Crystal record: Cs2Sn2Br5I (Cmmm)

This crystal was derived from Cs2Pb2Br5I (Cmmm; itself made from CsPbBr3 by substitution) by replacing Pb by Sn.

Method
Structure relaxed by PBEsol in the program VASP. Relaxed separately: the machine-learned potential PET-OMat-S.

Computing times, on virtual CPUs of a shared server
Method | k-points | One run
PBEsol (VASP) | 3×3×5 | 2.8 min on 2 CPUs
PET-OMat-S | n/a | under 1 s on 1 CPU
One run is the wall time to compute the 10-atom cell from scratch, at fixed geometry with those k-points, plus any analysis of its bands, orbitals and charges, which differs between methods.

A machine-learned potential finds that this structure, once disturbed, distorts and gains at least 9 meV per atom. Spin-orbit coupling is left out of the properties listed below, though the crystal holds I. The formation energy's elemental references include the Br2 molecule and the I2 molecule.

Structure
The crystal is orthorhombic (Cmmm). Its primitive cell in POSCAR format:
Cs2Sn2Br5I
1.0
0 -5.7683 5.9727
0 5.7683 5.9727
-5.7473 0 0
Br I Cs Sn
5 1 2 2
Direct
0.5 0 0.5
0.7337 0.7337 0
0.5 0.5 0.5
0 0.5 0.5
0.2663 0.2663 0
0 0 0.5
0.7362 0.2638 0
0.2638 0.7362 0
0.7427 0.7427 0.5
0.2573 0.2573 0.5

Sn has 5 Br at 2.88 to 2.90 and 1 I at 3.07 Å.

Properties
Property | PBEsol | PET-OMat-S
Band gap (eV) | 0.16 | n/a
Formation energy (eV/atom) | −1.316 | −1.320
Volume per atom (Å³) | 39.60 | 42.64
Bulk modulus (GPa) | n/a | 18

The PBEsol gap is so narrow that the bands may be crossed or inverted.

Stability
At 0 K, PET-OMat-S finds it unstable, with imaginary vibration at the zone centre (down to 27i cm⁻¹).